Relaxed structures: CdSnGe2O7

In CdSnGe2O7, every Cd atom was replaced by Mg or Zn. Each began in the structure of CdSnGe2O7, and the atoms and the lattice relaxed within its symmetry.

CdSnGe2O7 (C2), relaxed in vdW-DF-C09 (SIESTA):
{"group": "C2", "cell": {"a": 6.906, "b": 8.67, "c": 4.9, "beta": 100.98}, "sites": [["Cd", "2a", 0, 0.7235, 0], ["Ge", "4c", 0.2252, 0.9994, 0.4217], ["O", "2b", 0, 0.9229, 0.5], ["O", "4c", 0.1008, 0.5112, 0.2619], ["O", "4c", 0.207, 0.1725, 0.2264], ["O", "4c", 0.2276, 0.3329, 0.777], ["Sn", "2a", 0, 0.3215, 0]]}

MgSnGe2O7 (C2), relaxed in vdW-DF-C09 (SIESTA):
{"group": "C2", "cell": {"a": 6.553, "b": 8.717, "c": 4.933, "beta": 102.33}, "sites": [["Ge", "4c", 0.2337, 0.0003, 0.407], ["Mg", "2a", 0, 0.7014, 0], ["O", "2b", 0, 0.9397, 0.5], ["O", "4c", 0.0853, 0.5131, 0.2649], ["O", "4c", 0.2264, 0.175, 0.2195], ["O", "4c", 0.249, 0.3311, 0.7964], ["Sn", "2a", 0, 0.3201, 0]]}

ZnSnGe2O7 (C2), relaxed in vdW-DF-C09 (SIESTA):
{"group": "C2", "cell": {"a": 6.584, "b": 8.63, "c": 4.958, "beta": 103.21}, "sites": [["Ge", "4c", 0.2299, 0.999, 0.4079], ["O", "2b", 0, 0.9342, 0.5], ["O", "4c", 0.083, 0.5135, 0.2658], ["O", "4c", 0.2221, 0.1772, 0.2298], ["O", "4c", 0.25, 0.8302, 0.1989], ["Sn", "2a", 0, 0.3208, 0], ["Zn", "2a", 0, 0.7053, 0]]}

MgSnGe2O7 (C2), held on the lattice of CdSnGe2O7, relaxed in r2SCAN (VASP):
{"group": "C2", "cell": {"a": 6.912, "b": 8.67, "c": 4.866, "beta": 102.1}, "sites": [["Ge", "4c", 0.2217, 0.9966, 0.4126], ["Mg", "2a", 0, 0.7022, 0], ["O", "2b", 0, 0.9354, 0.5], ["O", "4c", 0.0999, 0.5118, 0.2665], ["O", "4c", 0.2016, 0.1714, 0.2276], ["O", "4c", 0.2483, 0.3401, 0.8115], ["Sn", "2a", 0, 0.3227, 0]]}

MgSnGe2O7 (C2), held on the lattice of CdSnGe2O7, relaxed in PBEsol (GPAW):
{"group": "C2", "cell": {"a": 6.867, "b": 8.686, "c": 4.895, "beta": 102.07}, "sites": [["Ge", "4c", 0.2248, 0.9973, 0.4117], ["Mg", "2a", 0, 0.703, 0], ["O", "2b", 0, 0.9337, 0.5], ["O", "4c", 0.0952, 0.5119, 0.2654], ["O", "4c", 0.2071, 0.1734, 0.2247], ["O", "4c", 0.2477, 0.3379, 0.8108], ["Sn", "2a", 0, 0.3223, 0]]}

MgSnGe2O7 (C2), held on the lattice of CdSnGe2O7, relaxed in vdW-DF-C09 (SIESTA):
{"group": "C2", "cell": {"a": 6.906, "b": 8.671, "c": 4.9, "beta": 100.98}, "sites": [["Ge", "4c", 0.228, 0.9988, 0.4173], ["Mg", "2a", 0, 0.706, 0], ["O", "2b", 0, 0.9328, 0.5], ["O", "4c", 0.0938, 0.5137, 0.263], ["O", "4c", 0.2179, 0.1746, 0.2247], ["O", "4c", 0.2459, 0.3339, 0.7993], ["Sn", "2a", 0, 0.3193, 0]]}
